LaB12Si (P4/mmm)

This crystal was derived from BaB12Si (P4/mmm; itself made from BaB6 by substitution) by replacing Ba by La.

Method
The geometry is from PBEsol (GPAW, 500 eV cutoff) under symmetry constraints. Values from the machine-learned potential SevenNet-l3i5 follow a separate relaxation.

Computing times, on virtual CPUs of a shared server
Method | k-points | One run
PBEsol (GPAW) | 7×7×4 | 2.2 min on 2 CPUs
SevenNet-l3i5 | n/a | 1 s on 1 CPU
One run is the wall time to compute the 14-atom cell from scratch, at fixed geometry with those k-points, plus any analysis of its bands, orbitals and charges, which differs between methods.

A machine-learned potential finds that this structure, once disturbed, distorts and gains at least 94 meV per atom. The density of states is a broadened average over interpolated bands, and can be 20% or more from the value at the Fermi level itself.

Structure
data_LaB12Si
_symmetry_space_group_name_H-M 'P4/mmm'
_symmetry_Int_Tables_number 123
_cell_length_a 4.122
_cell_length_b 4.122
_cell_length_c 8.253
_cell_angle_alpha 90
_cell_angle_beta 90
_cell_angle_gamma 90
loop_
_atom_site_label
_atom_site_fract_x
_atom_site_fract_y
_atom_site_fract_z
B1 0.5 0.5 0.0994
B2 0.2 0.5 0.2488
B3 0.5 0.5 0.3996
Si1 0 0 0
La1 0 0 0.5

Properties
Method | Formation energy (eV/atom) | Volume per atom (Å³) | Bulk modulus (GPa) | Density of states within 0.4 eV of E_F (states/eV per atom)
PBEsol | −0.030 | 10.02 | n/a | 0.14
SevenNet-l3i5 | −0.048 | 10.29 | 163 | n/a

It has no band gap in PBEsol.

Stability
At 0 K, SevenNet-l3i5 finds it unstable, with imaginary vibration at the zone centre (down to 242i cm⁻¹).